Relaxed structures: MoNi2Si2

In MoNi2Si2, every Mo atom was replaced by Ti, V or Nb. Each began in the structure of MoNi2Si2, and the atoms and the lattice relaxed within its symmetry.

MoNi2Si2 (P4/mbm), relaxed in SOGGA11 (VASP):
{"group": "P4/mbm", "cell": {"a": 6.869, "c": 2.658}, "sites": [["Mo", "2a", 0, 0, 0], ["Ni", "4h", 0.1409, 0.6409, 0.5], ["Si", "4g", 0.1533, 0.3467, 0]]}

TiNi2Si2 (P4/mbm), spin-polarized, relaxed in PBEsol (our DFT code):
{"group": "P4/mbm", "cell": {"a": 6.825, "c": 2.57}, "sites": [["Ni", "4h", 0.1451, 0.6451, 0.5], ["Si", "4g", 0.1492, 0.3508, 0], ["Ti", "2a", 0, 0, 0]]}

TiNi2Si2 (P4/mbm), spin-polarized, relaxed in SOGGA11 (VASP):
{"group": "P4/mbm", "cell": {"a": 7.022, "c": 2.668}, "sites": [["Ni", "4h", 0.1423, 0.6423, 0.5], ["Si", "4g", 0.1516, 0.3484, 0], ["Ti", "2a", 0, 0, 0]]}

VNi2Si2 (P4/mbm), relaxed in PBEsol (our DFT code):
{"group": "P4/mbm", "cell": {"a": 6.678, "c": 2.567}, "sites": [["Ni", "4h", 0.1433, 0.6433, 0.5], ["Si", "4g", 0.1525, 0.3476, 0], ["V", "2a", 0, 0, 0]]}

VNi2Si2 (P4/mbm), relaxed in SOGGA11 (VASP):
{"group": "P4/mbm", "cell": {"a": 6.858, "c": 2.655}, "sites": [["Ni", "4h", 0.1417, 0.6417, 0.5], ["Si", "4g", 0.1541, 0.3459, 0], ["V", "2a", 0, 0, 0]]}

NbNi2Si2 (P4/mbm), relaxed in PBEsol (our DFT code):
{"group": "P4/mbm", "cell": {"a": 6.85, "c": 2.61}, "sites": [["Nb", "2a", 0, 0, 0], ["Ni", "4h", 0.1446, 0.6446, 0.5], ["Si", "4g", 0.1466, 0.3534, 0]]}

NbNi2Si2 (P4/mbm), relaxed in SOGGA11 (VASP):
{"group": "P4/mbm", "cell": {"a": 7.0, "c": 2.681}, "sites": [["Nb", "2a", 0, 0, 0], ["Ni", "4h", 0.1416, 0.6416, 0.5], ["Si", "4g", 0.1503, 0.3497, 0]]}

TiNi2Si2 (P4/mbm), held on the lattice of MoNi2Si2, spin-polarized, relaxed in r2SCAN (our DFT code):
{"group": "P4/mbm", "cell": {"a": 6.733, "c": 2.611}, "sites": [["Ni", "4h", 0.146, 0.646, 0.5], ["Si", "4g", 0.1475, 0.3525, 0], ["Ti", "2a", 0, 0, 0]]}

TiNi2Si2 (P4/mbm), held on the lattice of MoNi2Si2, spin-polarized, relaxed in PBEsol (our DFT code):
{"group": "P4/mbm", "cell": {"a": 6.72, "c": 2.609}, "sites": [["Ni", "4h", 0.1461, 0.6461, 0.5], ["Si", "4g", 0.148, 0.352, 0], ["Ti", "2a", 0, 0, 0]]}

TiNi2Si2 (P4/mbm), held on the lattice of MoNi2Si2, spin-polarized, relaxed in SOGGA11 (VASP):
{"group": "P4/mbm", "cell": {"a": 6.87, "c": 2.657}, "sites": [["Ni", "4h", 0.1438, 0.6438, 0.5], ["Si", "4g", 0.15, 0.35, 0], ["Ti", "2a", 0, 0, 0]]}
